Relaxed structures: In2SeS

In In2SeS, one Se atom in 8 was replaced by Cl, As or Te. All runs used one cell of 32 atoms, in which the atoms and the lattice relaxed.

In2SeS (P-6m2), relaxed in PBE+D3(BJ) (GPAW):
{"group": "P-6m2", "cell": {"a": 3.943, "c": 16.508}, "sites": [["In", "2g", 0, 0, 0.0841], ["In", "2h", "1/3", "2/3", 0.4155], ["S", "2g", 0, 0, 0.3463], ["Se", "2h", "1/3", "2/3", 0.1646]]}

Cl substituting for Se in In2SeS (P-6m2), 1 in 8, spin-polarized, relaxed in PBE+D3(BJ) (GPAW):
{"group": "P3m1", "cell": {"a": 7.888, "c": 16.49}, "sites": [["Cl", "1a", 0, 0, 0.8367], ["In", "1a", 0, 0, 0.4145], ["In", "1a", 0, 0, 0.5839], ["In", "1b", "1/3", "2/3", 0.0834], ["In", "1b", "1/3", "2/3", 0.9149], ["In", "3d", 0.3382, 0.1691, 0.086], ["In", "3d", 0.3495, 0.1748, 0.9178], ["In", "3d", 0.5002, 0.0005, 0.4151], ["In", "3d", 0.5003, 0.0005, 0.5843], ["S", "1b", "1/3", "2/3", 0.346], ["S", "1b", "1/3", "2/3", 0.6535], ["S", "3d", 0.3328, 0.1664, 0.6538], ["S", "3d", 0.3336, 0.1668, 0.3455], ["Se", "1a", 0, 0, 0.1631], ["Se", "3d", 0.0009, 0.5004, 0.8327], ["Se", "3d", 0.004, 0.502, 0.1662]]}

As substituting for Se in In2SeS (P-6m2), 1 in 8, spin-polarized, relaxed in PBE+D3(BJ) (GPAW):
{"group": "P3m1", "cell": {"a": 7.95, "c": 16.199}, "sites": [["As", "1a", 0, 0, 0.8285], ["In", "1a", 0, 0, 0.4147], ["In", "1a", 0, 0, 0.5868], ["In", "1b", "1/3", "2/3", 0.0842], ["In", "1b", "1/3", "2/3", 0.9125], ["In", "3d", 0.3198, 0.1599, 0.9115], ["In", "3d", 0.3349, 0.1674, 0.0836], ["In", "3d", 0.5002, 0.0003, 0.5878], ["In", "3d", 0.5002, 0.0003, 0.4152], ["S", "1b", "1/3", "2/3", 0.3466], ["S", "1b", "1/3", "2/3", 0.656], ["S", "3d", 0.3323, 0.1661, 0.6561], ["S", "3d", 0.3336, 0.1668, 0.3461], ["Se", "1a", 0, 0, 0.164], ["Se", "3d", 0.0001, 0.5001, 0.1654], ["Se", "3d", 0.5013, 0.0025, 0.8365]]}

Te substituting for Se in In2SeS (P-6m2), 1 in 8, relaxed in PBE+D3(BJ) (GPAW):
{"group": "P3m1", "cell": {"a": 7.919, "c": 16.598}, "sites": [["In", "1a", 0, 0, 0.4138], ["In", "1a", 0, 0, 0.5818], ["In", "1b", "1/3", "2/3", 0.085], ["In", "1b", "1/3", "2/3", 0.9175], ["In", "3d", 0.0005, 0.5003, 0.4144], ["In", "3d", 0.001, 0.5005, 0.5825], ["In", "3d", 0.3347, 0.1674, 0.0866], ["In", "3d", 0.3379, 0.1689, 0.9196], ["S", "1b", "1/3", "2/3", 0.3459], ["S", "1b", "1/3", "2/3", 0.6518], ["S", "3d", 0.3337, 0.1668, 0.6503], ["S", "3d", 0.3338, 0.1669, 0.3462], ["Se", "1a", 0, 0, 0.1652], ["Se", "3d", 0.0014, 0.5007, 0.1659], ["Se", "3d", 0.5005, 0.001, 0.8389], ["Te", "1a", 0, 0, 0.8259]]}
